Relaxed structures: Na4LiF5

Biaxial strain was applied to Na4LiF5 in the (001) plane. Positive strain is tensile. The atoms and the rest of the lattice relaxed, so that the only stress is the imposed one.

Na4LiF5 (I4/mmm), -2% biaxial strain in the (001) plane, relaxed in PBE:
{"group": "I4/mmm", "cell": {"a": 3.207, "c": 23.073}, "sites": [["F", "2b", 0, 0, 0.5], ["F", "4e", 0, 0, 0.0926], ["F", "4e", 0, 0, 0.3016], ["Li", "2a", 0, 0, 0], ["Na", "4e", 0, 0, 0.1978], ["Na", "4e", 0, 0, 0.4044]]}

Na4LiF5 (I4/mmm), -1% biaxial strain in the (001) plane, relaxed in PBE:
{"group": "I4/mmm", "cell": {"a": 3.24, "c": 22.944}, "sites": [["F", "2b", 0, 0, 0.5], ["F", "4e", 0, 0, 0.0925], ["F", "4e", 0, 0, 0.3016], ["Li", "2a", 0, 0, 0], ["Na", "4e", 0, 0, 0.1978], ["Na", "4e", 0, 0, 0.4044]]}

Na4LiF5 (I4/mmm), +1% biaxial strain in the (001) plane, relaxed in PBE:
{"group": "I4/mmm", "cell": {"a": 3.305, "c": 22.703}, "sites": [["F", "2b", 0, 0, 0.5], ["F", "4e", 0, 0, 0.0922], ["F", "4e", 0, 0, 0.3015], ["Li", "2a", 0, 0, 0], ["Na", "4e", 0, 0, 0.1977], ["Na", "4e", 0, 0, 0.4042]]}

Na4LiF5 (I4/mmm), +2% biaxial strain in the (001) plane, relaxed in PBE:
{"group": "I4/mmm", "cell": {"a": 3.338, "c": 22.592}, "sites": [["F", "2b", 0, 0, 0.5], ["F", "4e", 0, 0, 0.0921], ["F", "4e", 0, 0, 0.3015], ["Li", "2a", 0, 0, 0], ["Na", "4e", 0, 0, 0.1976], ["Na", "4e", 0, 0, 0.4042]]}

Na4LiF5 (I4/mmm), +2% biaxial strain in the (001) plane, other dimensions held, relaxed in PBE:
{"group": "I4/mmm", "cell": {"a": 3.338, "c": 22.821}, "sites": [["F", "2b", 0, 0, 0.5], ["F", "4e", 0, 0, 0.0921], ["F", "4e", 0, 0, 0.3016], ["Li", "2a", 0, 0, 0], ["Na", "4e", 0, 0, 0.1976], ["Na", "4e", 0, 0, 0.4044]]}
